In4Cu4Bi3Sb (P-43m)

This crystal was modelled from InNiSb (F-43m) by replacing Ni by Cu, then replacing 75% of the Sb by Bi in an ordered pattern.

How was it computed?
Structure relaxed by r2SCAN in the program VASP. Relaxed separately: PBEsol (VASP) and the machine-learned potential PET-OMat-S.

Computing times, on virtual CPUs of a shared AMD EPYC server
Method | k-points | One run
r2SCAN (VASP) | 5×5×5 | not given
r2SCAN (GPAW) | 5×5×5 | 7.8 min on 8 CPUs
PBEsol (VASP) | 5×5×5 | not given
PET-OMat-S | n/a | under 1 s on 1 CPU
One run is the wall time to compute the 12-atom cell from scratch, at fixed geometry with those k-points, plus any analysis of its bands, orbitals and charges, which differs between methods.

In a related crystal, the density of states within 0.4 eV of E_F still moved on a denser k-mesh. The density of states is a broadened average over interpolated bands, and can be 20% or more from the value at the Fermi level itself.

Where are the atoms?
The crystal is cubic (P-43m). Its primitive cell in fractional coordinates:
a, b, c = 6.542, 6.542, 6.542 Å; α, β, γ = 90°, 90°, 90°
Cu 0.9918 0.0082 0.0082
Cu 0.9918 0.4918 0.4918
Cu 0.5082 0.0082 0.4918
Cu 0.5082 0.4918 0.0082
In 0.25 0.25 0.25
In 0.25 0.75 0.75
In 0.75 0.25 0.75
In 0.75 0.75 0.25
Bi 0.75 0.75 0.75
Bi 0.25 0.75 0.25
Bi 0.25 0.25 0.75
Sb 0.75 0.25 0.25

What does the calculation predict?
Method | Formation energy (eV/atom) | Volume per atom (Å³) | Density of states within 0.4 eV of E_F (states/eV per atom)
r2SCAN | 0.075 | 23.33 | 0.49
PBEsol | 0.072 | 22.76 | 0.51
PET-OMat-S | 0.068 | 24.10 | n/a

It has no band gap in r2SCAN.

What is known of its stability?
At 0 K, PET-OMat-S finds almost no stiffness against one strain. In r2SCAN it is unstable against its elements.